Relaxed structures: RuMn2Al3

In RuMn2Al3, every Ru atom was replaced by Cu, Os or Ir. Each began in the structure of RuMn2Al3, and the atoms and the lattice relaxed within its symmetry.

RuMn2Al3 (P4/mmm), spin-polarized, relaxed in optPBE-vdW (VASP):
{"group": "P4/mmm", "cell": {"a": 2.971, "c": 9.035}, "sites": [["Al", "1d", 0.5, 0.5, 0.5], ["Al", "2h", 0.5, 0.5, 0.1612], ["Mn", "2g", 0, 0, 0.3357], ["Ru", "1a", 0, 0, 0]]}

IrMn2Al3 (P4/mmm), spin-polarized, relaxed in optPBE-vdW (VASP):
{"group": "P4/mmm", "cell": {"a": 2.946, "c": 9.105}, "sites": [["Al", "1d", 0.5, 0.5, 0.5], ["Al", "2h", 0.5, 0.5, 0.1715], ["Ir", "1a", 0, 0, 0], ["Mn", "2g", 0, 0, 0.3374]]}

IrMn2Al3 (P4/mmm), spin-polarized, relaxed in r2SCAN (VASP) (doubtful):
{"group": "P4/mmm", "cell": {"a": 2.855, "c": 9.98}, "sites": [["Al", "1d", 0.5, 0.5, 0.5], ["Al", "2h", 0.5, 0.5, 0.16], ["Ir", "1a", 0, 0, 0], ["Mn", "2g", 0, 0, 0.3285]]}
